HfInSn (Cmcm)

This crystal was modelled from ZrInSn (Cmcm) by replacing Zr by Hf.

Method
We optimised the atoms and lattice with plane-wave r2SCAN in VASP, keeping the symmetry. For comparison we relaxed it with PBEsol (VASP) and the machine-learned potential PET-MAD-S 1.6.

Computing times, on virtual CPUs of a shared AMD EPYC server
Method | k-points | One run
r2SCAN (VASP) | 9×9×9 | not given
r2SCAN (GPAW) | 9×9×9 | 9 min on 8 CPUs
PBEsol (VASP) | 9×9×9 | not given
PET-MAD-S 1.6 | n/a | under 1 s on 1 CPU
One run is the wall time to compute the 6-atom cell from scratch, at fixed geometry with those k-points, plus any analysis of its bands, orbitals and charges, which differs between methods.

The density of states is a broadened average over interpolated bands, and can be 20% or more from the value at the Fermi level itself.

Structure
data_HfInSn
_symmetry_space_group_name_H-M 'Cmcm'
_symmetry_Int_Tables_number 63
_cell_length_a 4.15
_cell_length_b 15.385
_cell_length_c 4.176
_cell_angle_alpha 90
_cell_angle_beta 90
_cell_angle_gamma 90
loop_
_atom_site_label
_atom_site_fract_x
_atom_site_fract_y
_atom_site_fract_z
Hf1 0 0.091 0.75
In1 0 0.2466 0.25
Sn1 0 0.5719 0.25

Properties
Formation energy (eV/atom): r2SCAN gives −0.230, PBEsol gives −0.272, PET-MAD-S 1.6 gives −0.237
Volume per atom (Å³): r2SCAN gives 22.22, PBEsol gives 21.70, PET-MAD-S 1.6 gives 22.18
Bulk modulus (GPa): PET-MAD-S 1.6 gives 84
Density of states at E_F (states/eV per atom): r2SCAN gives 0.45, PBEsol gives 0.48

It has no band gap in r2SCAN, and the states at the Fermi level are mainly Hf d.

Stability
At 0 K, PET-MAD-S 1.6 finds no imaginary vibration in a supercell of 12 atoms.